Crystal record: Ta3NbRh4 (I4/mmm)

This crystal was derived from VRh (P4/mmm) by replacing 75% of the V by Ta in an ordered pattern, then replacing V by Nb.

Structure relaxed by r2SCAN in our DFT code. Relaxed separately: the hybrid HSE06 (our DFT code), PBEsol (our DFT code) and the machine-learned potential PET-OMat-S.

Computing times, on virtual CPUs of a shared AMD EPYC server
Method | k-points | One run
r2SCAN (our DFT code) | 9×9×9 | 81 s on 1 CPU
r2SCAN (VASP) | 9×9×9 | not given
PBEsol (our DFT code) | 9×9×9 | 41 s on 1 CPU
r2SCAN+rVV10 (VASP) | 9×9×9 | not given
MS1 (VASP) | 9×9×9 | not given
HSE06 (our DFT code) | 7×7×7 | 62 s on 8 CPUs
HSE12s (our DFT code) | 7×7×7 | 69 s on 8 CPUs
PET-OMat-S | n/a | under 1 s on 1 CPU
One run is the wall time to compute the 8-atom cell from scratch, at fixed geometry with those k-points, plus any analysis of its bands, orbitals and charges, which differs between methods.

HSE06 tends to make a metal's bands too wide and its moments too large, so a GGA is often nearer to measurement. The density of states is a broadened average over interpolated bands, and can be 20% or more from the value at the Fermi level itself.

The crystal is tetragonal, I4/mmm (No. 139), with a = 5.708 Å, c = 7.666 Å. Its sites are Ta 4c (0, 1/2, 0), 2a (0, 0, 0); Nb 2b (0, 0, 1/2); Rh 8f (1/4, 1/4, 1/4).

Property | r2SCAN | HSE06 | PBEsol | PET-OMat-S
Formation energy (eV/atom) | −0.488 | −0.599 | −0.469 | −0.451
Volume per atom (Å³) | 15.61 | 15.48 | 15.36 | 15.95
Bulk modulus (GPa) | n/a | n/a | 257 | 223
Density of states at E_F (states/eV per atom) | 0.75 | 0.61 | 0.77 | n/a
Shear modulus (GPa) | n/a | n/a | 95 | 69
Debye temperature from elasticity (K) | n/a | n/a | 349 | 300
Highest phonon at Γ (cm⁻¹) | 230 | 233 | 233 | 217

It has no band gap in r2SCAN, and the states at the Fermi level are mainly Ta d and Rh d. It has none in HSE06 or HSE12s either.

At 0 K, r2SCAN finds no imaginary vibration at the zone centre.